Relaxed structures: BaCu2O2

In BaCu2O2, one O atom in 12 was replaced by H, As or Br. All runs used one cell of 30 atoms, in which the atoms and the lattice relaxed.

H substituting for O in BaCu2O2 (I41/amd), 1 in 12, relaxed in r2SCAN:
30
Lattice="-2.8587 -2.8808 -4.9954 -2.8587 -2.8808 4.9954 -5.7234 11.5293 0" pbc="T T T"
Cu -2.828 -1.498 -3.839
Cu -8.612 7.265 -3.839
O -2.859 -2.881 -2.6
Ba -5.72 2.884 -2.547
O -5.7 0.006 -2.424
O -5.741 5.762 -2.424
Cu -7.138 0.013 -1.294
Cu -4.274 0.01 -1.283
Cu -7.167 5.758 -1.283
Cu -4.303 5.755 -1.294
Cu -1.163 0.001 -0.865
Cu -10.278 5.767 -0.865
Ba -2.859 -2.881 -0.069
O -2.864 -0.014 -0.14
Ba -8.574 2.862 -0.054
Ba -2.867 2.906 -0.054
O -8.576 5.781 -0.14
O -5.673 -2.873 0.098
O -5.72 2.884 0.081
O -5.767 8.641 0.098
Cu -5.68 -1.438 1.217
Cu -5.714 1.439 1.198
Cu -5.727 4.329 1.198
Cu -5.761 7.206 1.217
O -5.695 0.004 2.332
O -5.746 5.763 2.332
Ba -2.864 0.109 2.464
Ba -8.576 5.659 2.464
H -2.859 -2.881 2.997
O -5.72 2.884 4.819

H substituting for O in BaCu2O2 (I41/amd), 1 in 12, relaxed in PBEsol:
30
Lattice="-2.838 -2.86 -4.9382 -2.838 -2.86 4.9382 -5.6673 11.4314 0" pbc="T T T"
Cu -2.808 -1.481 -3.779
Cu -8.536 7.192 -3.779
O -2.838 -2.86 -2.559
Ba -5.672 2.856 -2.519
O -5.649 0.002 -2.408
O -5.695 5.709 -2.408
Cu -7.08 0.009 -1.281
Cu -4.235 0.001 -1.265
Cu -7.108 5.71 -1.265
Cu -4.264 5.702 -1.281
Cu -1.169 -0.003 -0.886
Cu -10.174 5.714 -0.886
Ba -2.838 -2.86 -0.053
O -2.836 -0.032 -0.12
Ba -8.498 2.829 -0.053
Ba -2.845 2.882 -0.053
O -8.507 5.743 -0.12
O -5.623 -2.865 0.084
O -5.672 2.856 0.066
O -5.72 8.576 0.084
Cu -5.63 -1.437 1.203
Cu -5.668 1.422 1.185
Cu -5.675 4.289 1.185
Cu -5.713 7.148 1.203
O -5.651 -0.003 2.317
O -5.693 5.715 2.317
Ba -2.845 0.113 2.441
Ba -8.499 5.598 2.441
H -2.838 -2.86 2.943
O -5.672 2.856 4.777

H substituting for O in BaCu2O2 (I41/amd), 1 in 12, relaxed in r2SCAN+D4:
30
Lattice="-2.8354 -2.8526 -5.0002 -2.8354 -2.8526 5.0002 -5.7228 11.462 0" pbc="T T T"
Cu -2.813 -1.492 -3.846
Cu -8.58 7.248 -3.846
O -2.835 -2.853 -2.57
Ba -5.697 2.878 -2.551
O -5.679 0.012 -2.441
O -5.715 5.745 -2.441
Cu -7.103 0.028 -1.298
Cu -4.259 0.024 -1.297
Cu -7.135 5.733 -1.297
Cu -4.29 5.729 -1.298
Cu -1.152 0.008 -0.85
Cu -10.242 5.749 -0.85
Ba -2.835 -2.853 -0.058
O -2.862 0.007 -0.143
Ba -8.532 2.867 -0.056
Ba -2.861 2.89 -0.056
O -8.531 5.75 -0.143
O -5.647 -2.835 0.095
O -5.697 2.878 0.071
O -5.747 8.592 0.095
Cu -5.651 -1.414 1.225
Cu -5.685 1.445 1.199
Cu -5.709 4.312 1.199
Cu -5.743 7.171 1.225
O -5.66 0.022 2.344
O -5.733 5.735 2.344
Ba -2.842 0.1 2.466
Ba -8.552 5.657 2.466
H -2.835 -2.853 2.98
O -5.697 2.878 4.833

As substituting for O in BaCu2O2 (I41/amd), 1 in 12, spin-polarized, relaxed in r2SCAN:
30
Lattice="-2.8018 -2.915 -5.1689 -2.8018 -2.915 5.1689 -5.7052 11.7632 0" pbc="T T T"
Cu -2.712 -1.397 -3.985
Cu -8.596 7.33 -3.985
O -2.802 -2.915 -2.938
Ba -5.654 2.967 -2.65
O -5.632 0.181 -2.502
O -5.677 5.753 -2.502
Cu -7.051 0.123 -1.341
Cu -4.292 0.162 -1.255
Cu -7.017 5.772 -1.255
Cu -4.258 5.811 -1.341
Cu -1.195 0.075 -0.597
Cu -10.114 5.858 -0.597
Ba -2.802 -2.915 -0.386
Ba -8.508 2.899 -0.059
Ba -2.801 3.034 -0.059
O -2.956 0.184 -0.032
O -8.353 5.749 -0.032
O -5.572 -2.794 0.14
O -5.654 2.967 0.089
O -5.737 8.727 0.14
Cu -5.656 1.53 1.232
Cu -5.653 4.403 1.232
Cu -5.543 -1.368 1.291
Cu -5.766 7.301 1.291
O -5.632 0.106 2.399
O -5.677 5.827 2.399
Ba -2.87 0.312 2.537
Ba -8.439 5.622 2.537
As -2.802 -2.915 2.651
O -5.654 2.967 4.993

As substituting for O in BaCu2O2 (I41/amd), 1 in 12, spin-polarized, relaxed in PBEsol:
30
Lattice="-2.7709 -2.8896 -5.1257 -2.7709 -2.8896 5.1257 -5.631 11.6495 0" pbc="T T T"
Cu -2.658 -1.379 -3.948
Cu -8.515 7.25 -3.948
O -2.771 -2.89 -2.903
Ba -5.586 2.935 -2.629
O -5.568 0.18 -2.508
O -5.605 5.691 -2.508
Cu -6.974 0.12 -1.341
Cu -4.199 5.75 -1.341
Cu -4.256 0.158 -1.24
Cu -6.916 5.712 -1.24
Cu -1.191 0.069 -0.596
Cu -9.982 5.801 -0.596
Ba -2.771 -2.89 -0.384
Ba -8.413 2.869 -0.059
Ba -2.76 3.001 -0.059
O -2.937 0.173 -0.01
O -8.235 5.697 -0.01
O -5.501 -2.766 0.125
O -5.586 2.935 0.072
O -5.672 8.636 0.125
Cu -5.584 1.512 1.222
Cu -5.589 4.359 1.222
Cu -5.45 -1.362 1.292
Cu -5.722 7.232 1.292
O -5.557 0.103 2.398
O -5.616 5.767 2.398
Ba -2.82 0.308 2.521
Ba -8.353 5.562 2.521
As -2.771 -2.89 2.602
O -5.586 2.935 4.967

As substituting for O in BaCu2O2 (I41/amd), 1 in 12, spin-polarized, relaxed in r2SCAN+D4:
30
Lattice="-2.7891 -2.9033 -5.1591 -2.7891 -2.9033 5.1591 -5.6706 11.7075 0" pbc="T T T"
Cu -2.696 -1.389 -3.976
Cu -8.553 7.29 -3.976
O -2.789 -2.903 -2.931
Ba -5.624 2.95 -2.646
O -5.604 0.18 -2.509
O -5.645 5.721 -2.509
Cu -7.015 0.121 -1.341
Cu -4.269 0.155 -1.258
Cu -6.98 5.746 -1.258
Cu -4.234 5.78 -1.341
Cu -1.193 0.067 -0.598
Cu -10.056 5.834 -0.598
Ba -2.789 -2.903 -0.384
Ba -8.464 2.886 -0.06
Ba -2.785 3.015 -0.06
O -2.947 0.165 -0.023
O -8.302 5.735 -0.023
O -5.544 -2.781 0.136
O -5.624 2.95 0.081
O -5.704 8.682 0.136
Cu -5.627 1.52 1.229
Cu -5.622 4.381 1.229
Cu -5.512 -1.365 1.295
Cu -5.737 7.266 1.295
O -5.604 0.105 2.403
O -5.645 5.796 2.403
Ba -2.85 0.311 2.538
Ba -8.399 5.59 2.538
As -2.789 -2.903 2.64
O -5.624 2.95 4.988

Br substituting for O in BaCu2O2 (I41/amd), 1 in 12, spin-polarized, relaxed in r2SCAN:
30
Lattice="-2.8196 -2.8774 -5.2348 -2.8196 -2.8774 5.2348 -5.7507 11.6207 0" pbc="T T T"
Cu -2.798 -1.399 -3.983
Cu -8.592 7.265 -3.983
O -2.82 -2.877 -2.785
Ba -5.695 2.933 -2.728
O -5.706 0.142 -2.577
O -5.684 5.724 -2.577
Cu -7.112 0.108 -1.39
Cu -4.278 5.758 -1.39
Cu -4.353 0.122 -1.329
Cu -7.037 5.744 -1.329
Ba -2.82 -2.877 -0.342
Cu -1.201 0.036 -0.301
Cu -10.189 5.83 -0.301
O -3.057 0.123 -0.061
Ba -8.529 2.896 -0.111
Ba -2.861 2.97 -0.111
O -8.332 5.743 -0.061
O -5.695 2.933 0.043
O -5.663 -2.785 0.117
O -5.727 8.651 0.117
Cu -5.667 -1.327 1.219
Cu -5.703 1.509 1.206
Cu -5.687 4.357 1.206
Cu -5.723 7.193 1.219
O -5.683 0.097 2.392
O -5.707 5.769 2.392
Ba -2.91 0.31 2.543
Ba -8.479 5.556 2.543
Br -2.82 -2.877 2.723
O -5.695 2.933 5.02

Br substituting for O in BaCu2O2 (I41/amd), 1 in 12, spin-polarized, relaxed in PBEsol:
30
Lattice="-2.7954 -2.8512 -5.1721 -2.7954 -2.8512 5.1721 -5.6956 11.5093 0" pbc="T T T"
Cu -2.771 -1.375 -3.917
Cu -8.515 7.182 -3.917
O -2.795 -2.851 -2.737
Ba -5.643 2.903 -2.697
O -5.658 0.141 -2.573
O -5.628 5.665 -2.573
Cu -7.05 0.105 -1.379
Cu -4.236 5.702 -1.379
Cu -4.324 0.113 -1.314
Cu -6.962 5.694 -1.314
Ba -2.795 -2.851 -0.317
Cu -1.198 0.032 -0.305
Cu -10.089 5.775 -0.305
Ba -8.449 2.869 -0.113
Ba -2.838 2.938 -0.113
O -3.042 0.103 -0.041
O -5.643 2.903 0.02
O -8.244 5.704 -0.041
O -5.609 -2.769 0.096
O -5.678 8.576 0.096
Cu -5.61 -1.312 1.189
Cu -5.649 1.49 1.186
Cu -5.638 4.317 1.186
Cu -5.677 7.119 1.189
O -5.628 0.09 2.376
O -5.658 5.717 2.376
Ba -2.876 0.303 2.52
Ba -8.41 5.504 2.52
Br -2.795 -2.851 2.718
O -5.643 2.903 4.976

Br substituting for O in BaCu2O2 (I41/amd), 1 in 12, spin-polarized, relaxed in r2SCAN+D4:
30
Lattice="-2.8062 -2.8648 -5.2197 -2.8062 -2.8648 5.2197 -5.7234 11.5698 0" pbc="T T T"
Cu -2.784 -1.388 -3.964
Cu -8.551 7.228 -3.964
O -2.806 -2.865 -2.77
Ba -5.668 2.92 -2.722
O -5.68 0.144 -2.584
O -5.656 5.697 -2.584
Cu -7.079 0.109 -1.392
Cu -4.256 5.731 -1.392
Cu -4.332 0.12 -1.333
Cu -7.004 5.72 -1.333
Ba -2.806 -2.865 -0.335
Cu -1.196 0.034 -0.299
Cu -10.139 5.807 -0.299
O -3.05 0.111 -0.056
Ba -8.488 2.885 -0.112
Ba -2.848 2.955 -0.112
O -8.286 5.729 -0.056
O -5.668 2.92 0.034
O -5.633 -2.772 0.111
O -5.702 8.613 0.111
Cu -5.638 -1.321 1.219
Cu -5.675 1.504 1.203
Cu -5.661 4.337 1.203
Cu -5.698 7.161 1.219
O -5.655 0.097 2.394
O -5.681 5.743 2.394
Ba -2.893 0.308 2.541
Ba -8.442 5.532 2.541
Br -2.806 -2.865 2.718
O -5.668 2.92 5.009
